Relaxed structures: GaAlP2

In GaAlP2, every P atom was replaced by As or Sb. Each began in the structure of GaAlP2, and the atoms and the lattice relaxed within its symmetry.

GaAlP2 (P21/m), relaxed in r2SCAN (our DFT code):
{"group": "P2_1/m", "cell": {"a": 6.671, "b": 3.853, "c": 6.822, "beta": 109.01}, "sites": [["Al", "2e", 0.1824, 0.75, 0.2981], ["Ga", "2e", 0.312, 0.75, 0.6878], ["P", "2e", 0.1951, 0.25, 0.8275], ["P", "2e", 0.3097, 0.25, 0.1708]]}

GaAlP2 (P21/m), relaxed in PBEsol (our DFT code):
{"group": "P2_1/m", "cell": {"a": 6.649, "b": 3.841, "c": 6.811, "beta": 108.98}, "sites": [["Al", "2e", 0.1825, 0.75, 0.2988], ["Ga", "2e", 0.312, 0.75, 0.6882], ["P", "2e", 0.1954, 0.25, 0.8274], ["P", "2e", 0.3101, 0.25, 0.171]]}

GaAlP2 (P21/m), relaxed in LDA (VASP):
{"group": "P2_1/m", "cell": {"a": 6.604, "b": 3.815, "c": 6.766, "beta": 108.97}, "sites": [["Al", "2e", 0.1832, 0.75, 0.3004], ["Ga", "2e", 0.3123, 0.75, 0.6886], ["P", "2e", 0.1955, 0.25, 0.8268], ["P", "2e", 0.3105, 0.25, 0.1714]]}

GaAlAs2 (P21/m), relaxed in r2SCAN (our DFT code):
{"group": "P2_1/m", "cell": {"a": 6.957, "b": 4.02, "c": 7.08, "beta": 109.1}, "sites": [["Al", "2e", 0.1841, 0.75, 0.3036], ["As", "2e", 0.1916, 0.25, 0.8162], ["As", "2e", 0.3137, 0.25, 0.1826], ["Ga", "2e", 0.3092, 0.75, 0.6798]]}

GaAlAs2 (P21/m), relaxed in PBEsol (our DFT code):
{"group": "P2_1/m", "cell": {"a": 6.943, "b": 4.013, "c": 7.072, "beta": 109.08}, "sites": [["Al", "2e", 0.184, 0.75, 0.3041], ["As", "2e", 0.192, 0.25, 0.8161], ["As", "2e", 0.3143, 0.25, 0.1832], ["Ga", "2e", 0.3089, 0.75, 0.6799]]}

GaAlSb2 (P21/m), relaxed in PBEsol (our DFT code):
{"group": "P2_1/m", "cell": {"a": 7.523, "b": 4.355, "c": 7.561, "beta": 109.3}, "sites": [["Al", "2e", 0.1879, 0.75, 0.317], ["Ga", "2e", 0.3043, 0.75, 0.6678], ["Sb", "2e", 0.1886, 0.25, 0.8019], ["Sb", "2e", 0.3206, 0.25, 0.1984]]}

GaAlSb2 (P21/m), relaxed in LDA (VASP):
{"group": "P2_1/m", "cell": {"a": 7.471, "b": 4.325, "c": 7.512, "beta": 109.3}, "sites": [["Al", "2e", 0.1887, 0.75, 0.3189], ["Ga", "2e", 0.3049, 0.75, 0.6685], ["Sb", "2e", 0.1887, 0.25, 0.8011], ["Sb", "2e", 0.3209, 0.25, 0.1988]]}

GaAlAs2 (P21/m), held on the lattice of GaAlP2, relaxed in r2SCAN (our DFT code):
{"group": "P2_1/m", "cell": {"a": 6.67, "b": 3.853, "c": 6.822, "beta": 109.01}, "sites": [["Al", "2e", 0.1846, 0.75, 0.3049], ["As", "2e", 0.1921, 0.25, 0.8169], ["As", "2e", 0.3164, 0.25, 0.1843], ["Ga", "2e", 0.3065, 0.75, 0.6779]]}

GaAlAs2 (P21/m), held on the lattice of GaAlP2, relaxed in PBEsol (our DFT code):
{"group": "P2_1/m", "cell": {"a": 6.649, "b": 3.841, "c": 6.81, "beta": 108.97}, "sites": [["Al", "2e", 0.1825, 0.75, 0.2998], ["As", "2e", 0.1951, 0.25, 0.7876], ["As", "2e", 0.2908, 0.25, 0.1556], ["Ga", "2e", 0.3368, 0.75, 0.6717]]}
